Relaxed structures: Nb5Ir4Pd

Films of Nb5Ir4Pd with (101) faces were cut to different thicknesses. Each has the bulk's composition, and bare surfaces. Indices refer to the conventional cell of the ordered crystal (P4/mmm). On the tetragonal axes of the simpler crystal in which Pd and Ir aren't told apart, (101) is of the type {501}. The in-plane lattice was held at the bulk's, and all atoms relaxed.

The (101) surface of Nb5Ir4Pd (P4/mmm), 5.6 Å film, relaxed in r2SCAN:
20
Lattice="19.8316 0 0 0 2.8479 0 0 0 18.0438" pbc="T T F"
Ir 1.408 1.424 6.46
Ir 5.458 1.424 6.939
Nb 12.154 0 7.057
Nb 15.688 0 7.124
Nb 3.309 0 7.578
Nb 19.311 0 7.716
Pd 9.821 1.424 7.768
Nb 7.201 0 8.473
Ir 13.899 1.424 8.472
Ir 17.169 1.424 8.835
Ir 1.442 1.424 9.209
Nb 11.41 0 9.571
Ir 4.712 1.424 9.572
Nb 19.131 0 10.328
Pd 8.79 1.424 10.276
Nb 15.302 0 10.466
Nb 2.924 0 10.92
Nb 6.457 0 10.987
Ir 13.153 1.424 11.105
Ir 17.203 1.424 11.584

The (101) surface of Nb5Ir4Pd (P4/mmm), 5.6 Å film, relaxed in PBEsol:
20
Lattice="19.7419 0 0 0 2.8275 0 0 0 18.0438" pbc="T T F"
Ir 1.357 1.414 6.456
Ir 5.442 1.414 6.862
Nb 12.046 0 7.042
Nb 15.455 0 7.321
Nb 3.274 0 7.566
Nb 19.191 0 7.703
Pd 9.794 1.414 7.79
Nb 7.222 0 8.365
Ir 13.608 1.414 8.617
Ir 17.112 1.414 8.873
Ir 1.415 1.414 9.171
Ir 4.919 1.414 9.427
Nb 11.305 0 9.678
Nb 19.078 0 10.341
Pd 8.733 1.414 10.253
Nb 15.253 0 10.478
Nb 3.072 0 10.723
Nb 6.481 0 11.001
Ir 13.085 1.414 11.182
Ir 17.17 1.414 11.587

The (101) surface of Nb5Ir4Pd (P4/mmm), 8.4 Å film, relaxed in r2SCAN:
30
Lattice="19.8316 0 0 0 2.8479 0 0 0 20.8422" pbc="T T F"
Nb 11.671 0 6.594
Ir 1.775 1.424 6.694
Nb 15.572 0 7.177
Ir 5.543 1.424 7.24
Pd 9.464 1.424 7.617
Nb 19.544 0 7.731
Ir 13.392 1.424 8.067
Nb 3.475 0 8.183
Ir 17.336 1.424 8.636
Nb 7.215 0 8.727
Nb 11.277 0 9.204
Ir 1.357 1.424 9.382
Nb 15.153 0 9.747
Ir 5.232 1.424 9.958
Nb 19.018 0 10.421
Pd 9.102 1.424 10.421
Ir 12.973 1.424 10.885
Nb 3.051 0 11.095
Ir 16.847 1.424 11.46
Nb 6.928 0 11.638
Nb 10.99 0 12.115
Ir 0.869 1.424 12.206
Nb 14.729 0 12.659
Ir 4.813 1.424 12.775
Nb 18.492 0 13.111
Pd 8.74 1.424 13.225
Ir 12.662 1.424 13.602
Nb 2.632 0 13.665
Ir 16.429 1.424 14.148
Nb 6.533 0 14.248

The (101) surface of Nb5Ir4Pd (P4/mmm), 8.4 Å film, relaxed in PBEsol:
30
Lattice="19.7419 0 0 0 2.8275 0 0 0 20.8422" pbc="T T F"
Nb 11.627 0 6.631
Ir 1.758 1.414 6.707
Nb 15.495 0 7.2
Ir 5.525 1.414 7.249
Pd 9.445 1.414 7.641
Nb 19.433 0 7.722
Ir 13.335 1.414 8.108
Nb 3.464 0 8.185
Nb 7.205 0 8.728
Ir 17.25 1.414 8.667
Nb 11.225 0 9.238
Ir 1.333 1.414 9.367
Nb 15.087 0 9.781
Ir 5.205 1.414 9.941
Nb 18.932 0 10.421
Pd 9.061 1.414 10.421
Ir 12.917 1.414 10.901
Nb 3.035 0 11.061
Ir 16.789 1.414 11.475
Nb 6.897 0 11.604
Nb 10.917 0 12.114
Ir 0.872 1.414 12.175
Nb 14.658 0 12.657
Ir 4.787 1.414 12.734
Nb 18.431 0 13.12
Pd 8.677 1.414 13.201
Nb 2.627 0 13.642
Ir 12.597 1.414 13.594
Ir 16.364 1.414 14.135
Nb 6.496 0 14.211

The (101) surface of Nb5Ir4Pd (P4/mmm), 11.2 Å film, relaxed in r2SCAN:
40
Lattice="19.8316 0 0 0 2.8479 0 0 0 23.6405" pbc="T T F"
Nb 11.707 0 6.614
Ir 1.732 1.424 6.657
Nb 15.587 0 7.216
Ir 5.536 1.424 7.197
Pd 9.478 1.424 7.6
Nb 19.551 0 7.717
Nb 3.458 0 8.092
Ir 13.421 1.424 8.086
Nb 7.222 0 8.622
Ir 17.371 1.424 8.643
Nb 11.245 0 9.215
Ir 1.398 1.424 9.354
Nb 15.183 0 9.799
Ir 5.206 1.424 9.904
Pd 9.004 1.424 10.404
Nb 19.024 0 10.463
Ir 12.971 1.424 10.908
Nb 3.092 0 11.114
Ir 16.874 1.424 11.526
Nb 6.873 0 11.633
Nb 10.924 0 12.007
Ir 0.924 1.424 12.114
Nb 14.706 0 12.526
Ir 4.826 1.424 12.732
Nb 18.605 0 13.177
Pd 8.793 1.424 13.236
Ir 12.591 1.424 13.737
Nb 2.615 0 13.841
Ir 16.4 1.424 14.287
Nb 6.552 0 14.426
Nb 10.576 0 15.018
Ir 0.427 1.424 14.998
Nb 14.34 0 15.548
Ir 4.377 1.424 15.555
Nb 18.079 0 15.923
Pd 8.32 1.424 16.041
Nb 2.21 0 16.424
Ir 12.261 1.424 16.444
Nb 6.09 0 17.026
Ir 16.065 1.424 16.983

The (101) surface of Nb5Ir4Pd (P4/mmm), 11.2 Å film, relaxed in PBEsol:
40
Lattice="19.7419 0 0 0 2.8275 0 0 0 23.6405" pbc="T T F"
Nb 11.652 0 6.656
Ir 1.721 1.414 6.69
Nb 15.504 0 7.236
Ir 5.518 1.414 7.228
Pd 9.45 1.414 7.636
Nb 19.443 0 7.727
Nb 3.446 0 8.118
Ir 13.358 1.414 8.128
Nb 7.209 0 8.644
Ir 17.276 1.414 8.672
Nb 11.192 0 9.254
Ir 1.371 1.414 9.361
Nb 15.111 0 9.829
Ir 5.186 1.414 9.91
Pd 8.973 1.414 10.418
Nb 18.932 0 10.464
Ir 12.918 1.414 10.927
Nb 3.075 0 11.099
Ir 16.8 1.414 11.537
Nb 6.848 0 11.623
Nb 10.87 0 12.018
Ir 0.917 1.414 12.104
Nb 14.642 0 12.542
Ir 4.799 1.414 12.714
Nb 18.527 0 13.177
Pd 8.745 1.414 13.223
Ir 12.531 1.414 13.73
Nb 2.606 0 13.812
Ir 16.347 1.414 14.279
Nb 6.525 0 14.387
Nb 10.508 0 14.997
Ir 0.441 1.414 14.968
Nb 14.271 0 15.523
Ir 4.36 1.414 15.512
Nb 18.016 0 15.913
Pd 8.267 1.414 16.004
Nb 2.214 0 16.404
Ir 12.199 1.414 16.413
Nb 6.065 0 16.984
Ir 15.996 1.414 16.951
